GdYIn2O6 (Cm)

This crystal was derived from GdGaO3 (C2/m; itself made from Ga2O3 by substitution) by replacing Ga by In, then replacing 50% of the Gd by Y in an ordered pattern.

How was it computed?
VASP relaxed the cell in PBE, with PBE PAW potentials (O, Y_sv, In_d, Gd), a 520 eV cutoff, Gaussian smearing of 0.02 eV. A copy was also relaxed with the machine-learned potential SevenNet-0.

Computing times, on virtual CPUs of a shared server
Method | k-points | One run
PBE (VASP) | 8×4×8 | 5.6 min on 16 CPUs
SevenNet-0 | n/a | under 1 s on 1 CPU
One run is the wall time to compute the 10-atom cell from scratch, at fixed geometry with those k-points, plus any analysis of its bands, orbitals and charges, which differs between methods.

PBE: Without U the 4f levels lie too near the Fermi level. The spins were started parallel, and another order may lie lower.

What does the calculation predict?
Band gap (eV): PBE gives 2.47
Formation energy (eV/atom): PBE gives −2.468, SevenNet-0 gives −2.494
Spin moment per atom (μB): PBE gives 0.70
Volume per atom (Å³): PBE gives 14.75, SevenNet-0 gives 14.77
Bulk modulus (GPa): SevenNet-0 gives 110

In PBE the valence edge is mainly O p; the conduction edge is mainly In s and O s.

What is known of its stability?
At 0 K, SevenNet-0 finds no imaginary vibration in a supercell of 80 atoms.

Where are the atoms?
The crystal is monoclinic (Cm). Its primitive cell in fractional coordinates:
a, b, c = 3.42, 7.252, 6.405 Å; α, β, γ = 105.03°, 105.48°, 90°
O 0.5163 0.7946 0.0325
O 0.4812 0.2069 0.9623
O 0.8407 0.4712 0.6814
O 0.159 0.5254 0.318
O 0.2172 0.1523 0.4345
O 0.7866 0.8511 0.5732
In 0.3448 0.662 0.6895
In 0.6542 0.3353 0.3084
Y 0.8696 0.1735 0.7393
Gd 0.1304 0.8277 0.2609

Gd has 6 O at 2.19 to 2.55 Å; Y has 6 O at 2.17 to 2.52 Å; In has 6 O at 2.08 to 2.42 Å.